Computed properties of Nb3Mo3PbGe (R3)

This crystal was derived from Nb3Mo3SnGe (R3) by replacing Sn by Pb.

Method
The DFT code relaxed the cell in r2SCAN, with the DFT code's soft PAW datasets, plane waves to 500 eV, Gaussian smearing of 0.1 eV. A copy was also relaxed with the hybrid HSE06, PBEsol and the machine-learned potential PET-OMAD-S.

Computing times, on virtual CPUs of a shared AMD EPYC server
Method | k-points | One run
r2SCAN | 8×8×8 | 2.1 min on 1 CPU
PBEsol | 8×8×8 | 63 s on 1 CPU
r2SCAN+rVV10 | 8×8×8 | 75 s on 1 CPU
HSE06 | 7×7×7 | 2.1 min on 8 CPUs
HISS | 7×7×7 | 71 s on 8 CPUs
PET-OMAD-S | n/a | under 1 s on 1 CPU
One run is the wall time to compute the 8-atom cell from scratch, at fixed geometry with those k-points, plus any analysis of its bands, orbitals and charges, which differs between methods.

HSE06 tends to make a metal's bands too wide and its moments too large, so a GGA is often nearer to measurement. The density of states is a broadened average over interpolated bands, and can be 20% or more from the value at the Fermi level itself.

Structure
The crystal is trigonal (R3). Its primitive cell in POSCAR format:
Nb3Mo3PbGe
1.0
3.634 2.0981 2.9743
-3.634 2.0981 2.9743
0 -4.1962 2.9743
Ge Nb Mo Pb
1 3 3 1
Direct
0.2482 0.2482 0.2482
0.0062 0.7471 0.249
0.249 0.0062 0.7471
0.7471 0.249 0.0062
0.2489 0.492 0.7474
0.7474 0.2489 0.492
0.492 0.7474 0.2489
0.7475 0.7475 0.7475

Properties
Property | r2SCAN | HSE06 | PBEsol | PET-OMAD-S
Formation energy (eV/atom) | −0.066 | −0.102 | −0.069 | −0.023
Volume per atom (Å³) | 17.01 | 16.75 | 16.66 | 16.75
Bulk modulus (GPa) | 204 | 215 | 210 | 187
Density of states at E_F (states/eV per atom) | 0.42 | 0.33 | 0.44 | n/a
Shear modulus (GPa) | 98 | 103 | 100 | 82
Debye temperature from elasticity (K) | 397 | 407 | 400 | 365
Highest phonon at Γ (cm⁻¹) | n/a | 242 | 260 | 234

It has no band gap in r2SCAN, and the states at the Fermi level are mainly Mo d and Nb d. It has none in HSE06 or HISS either.

Stability
At 0 K, PBEsol finds no imaginary vibration at the zone centre.